Trigonal ZnFe2CrO6 from first principles

ZnFe2CrO6 was derived from ZnMn2CrO6 (P1) by replacing Mn by Fe.

How was it computed?
VASP relaxed the cell in PBEsol, with PBE PAW potentials (O, Cr_pv, Fe, Zn), a 520 eV cutoff, Gaussian smearing of 0.1 eV. A copy was also relaxed with the machine-learned potential MACE-MPA-0.

Computing times, on virtual CPUs of a shared Intel Xeon server
Method | k-points | One run
PBEsol (VASP) | 8×8×8 | not given
TM (VASP) | 8×8×8 | not given
r2SCAN (GPAW) | 8×8×8 | 36 min on 8 CPUs
HSE06 (VASP) | 5×5×5 | not given
MACE-MPA-0 | n/a | under 1 s on 1 CPU
One run is the wall time to compute the 10-atom cell from scratch, at fixed geometry with those k-points, plus any analysis of its bands, orbitals and charges, which differs between methods.

Bulk ZnFe2CrO6 was computed with one antiparallel order, which can lower its symmetry. At its relaxed geometry under PBEsol, the parallel order ends about 125 meV per magnetic atom higher, and no other order was tried.

What does the calculation predict?
Formation energy (eV/atom): PBEsol gives −1.511
Spin moment per atom (μB): PBEsol gives 0.40
Volume per atom (Å³): PBEsol gives 9.50, MACE-MPA-0 gives 10.51
Bulk modulus (GPa): MACE-MPA-0 gives 138

It has no band gap in PBEsol, and the states at the Fermi level are mainly Fe d. r2SCAN in the program GPAW disagrees on the spin moment per atom, giving 0.60 μB. PBEsol+DMFT in the program w2dynamics has no result, as its Monte Carlo chains stayed in different states.

What is known of its stability?
At 0 K, MACE-MPA-0 finds no imaginary vibration in a supercell of 80 atoms.

Where are the atoms?
The crystal is trigonal (R3). Its primitive cell in JSON:
{"lattice_angstrom": [[-2.4558, -4.2536, 0.0], [2.4558, -4.2536, 0.0], [2.4558, -1.4179, 4.545]], "species": ["O", "O", "O", "O", "O", "O", "Cr", "Fe", "Fe", "Zn"], "fractional": [[0.0578, 0.2771, 0.1578], [0.1852, 0.2571, 0.6274], [0.4152, 0.5277, 0.1578], [0.5585, 0.5775, 0.6274], [0.6658, 0.9197, 0.1578], [0.8648, 0.9508, 0.6274], [0.4708, 0.0592, 0.4313], [0.2699, 0.4608, 0.8288], [0.7859, 0.4288, 0.3768], [0.9951, 0.0104, 0.0044]]}